Relaxed structures: Yb2Au2Pb

In Yb2Au2Pb, one Pb atom in 6 was replaced by As or Sn. All runs used one cell of 30 atoms, in which the atoms and the lattice relaxed.

Yb2Au2Pb (P4/mbm), relaxed in r2SCAN:
{"group": "P4/mbm", "cell": {"a": 8.009, "c": 3.763}, "sites": [["Au", "4h", 0.1236, 0.3764, 0.5], ["Pb", "2b", 0, 0, 0.5], ["Yb", "4g", 0.173, 0.673, 0]]}

Yb2Au2Pb (P4/mbm), relaxed in PBEsol:
{"group": "P4/mbm", "cell": {"a": 7.946, "c": 3.708}, "sites": [["Au", "4h", 0.124, 0.376, 0.5], ["Pb", "2b", 0, 0, 0.5], ["Yb", "4g", 0.1723, 0.6723, 0]]}

Yb2Au2Pb (P4/mbm), relaxed in HSE06:
{"group": "P4/mbm", "cell": {"a": 8.058, "c": 3.937}, "sites": [["Au", "4h", 0.1229, 0.3771, 0.5], ["Pb", "2b", 0, 0, 0.5], ["Yb", "4g", 0.1743, 0.6743, 0]]}

As substituting for Pb in Yb2Au2Pb (P4/mbm), 1 in 6, relaxed in r2SCAN:
{"group": "P4/m", "cell": {"a": 8.066, "c": 10.999}, "sites": [["As", "1a", 0, 0, 0], ["Au", "4j", 0.1373, 0.3939, 0], ["Au", "8l", 0.1303, 0.384, 0.3301], ["Pb", "1c", 0.5, 0.5, 0], ["Pb", "2g", 0, 0, 0.3499], ["Pb", "2h", 0.5, 0.5, 0.3242], ["Yb", "4k", 0.1701, 0.6745, 0.5], ["Yb", "8l", 0.1521, 0.6969, 0.1629]]}

As substituting for Pb in Yb2Au2Pb (P4/mbm), 1 in 6, relaxed in PBEsol:
{"group": "P4/m", "cell": {"a": 7.982, "c": 10.892}, "sites": [["As", "1a", 0, 0, 0], ["Au", "4j", 0.136, 0.391, 0], ["Au", "8l", 0.1304, 0.3831, 0.3303], ["Pb", "1c", 0.5, 0.5, 0], ["Pb", "2g", 0, 0, 0.3472], ["Pb", "2h", 0.5, 0.5, 0.3241], ["Yb", "4k", 0.1693, 0.6744, 0.5], ["Yb", "8l", 0.1529, 0.6948, 0.163]]}

As substituting for Pb in Yb2Au2Pb (P4/mbm), 1 in 6, relaxed in HSE06:
{"group": "P4/m", "cell": {"a": 8.184, "c": 11.291}, "sites": [["As", "1a", 0, 0, 0], ["Au", "4j", 0.1401, 0.4016, 0], ["Au", "8l", 0.1312, 0.3881, 0.3293], ["Pb", "1c", 0.5, 0.5, 0], ["Pb", "2g", 0, 0, 0.3532], ["Pb", "2h", 0.5, 0.5, 0.3196], ["Yb", "4k", 0.1705, 0.6768, 0.5], ["Yb", "8l", 0.15, 0.7025, 0.1623]]}

Sn substituting for Pb in Yb2Au2Pb (P4/mbm), 1 in 6, relaxed in r2SCAN:
{"group": "P4/m", "cell": {"a": 7.979, "c": 11.319}, "sites": [["Au", "4j", 0.1216, 0.3729, 0], ["Au", "8l", 0.1243, 0.3766, 0.3331], ["Pb", "1c", 0.5, 0.5, 0], ["Pb", "2g", 0, 0, 0.3342], ["Pb", "2h", 0.5, 0.5, 0.3318], ["Sn", "1a", 0, 0, 0], ["Yb", "4k", 0.173, 0.673, 0.5], ["Yb", "8l", 0.1713, 0.675, 0.166]]}

Sn substituting for Pb in Yb2Au2Pb (P4/mbm), 1 in 6, relaxed in PBEsol:
{"group": "P4/m", "cell": {"a": 7.914, "c": 11.164}, "sites": [["Au", "4j", 0.122, 0.3723, 0], ["Au", "8l", 0.1248, 0.3762, 0.3331], ["Pb", "1c", 0.5, 0.5, 0], ["Pb", "2g", 0, 0, 0.3329], ["Pb", "2h", 0.5, 0.5, 0.3323], ["Sn", "1a", 0, 0, 0], ["Yb", "4k", 0.172, 0.6727, 0.5], ["Yb", "8l", 0.1708, 0.674, 0.166]]}

Sn substituting for Pb in Yb2Au2Pb (P4/mbm), 1 in 6, relaxed in HSE06:
{"group": "P4/m", "cell": {"a": 8.025, "c": 11.839}, "sites": [["Au", "4j", 0.1196, 0.3723, 0], ["Au", "8l", 0.1232, 0.377, 0.3331], ["Pb", "1c", 0.5, 0.5, 0], ["Pb", "2g", 0, 0, 0.3369], ["Pb", "2h", 0.5, 0.5, 0.3304], ["Sn", "1a", 0, 0, 0], ["Yb", "4k", 0.1756, 0.6731, 0.5], ["Yb", "8l", 0.1732, 0.6758, 0.1661]]}
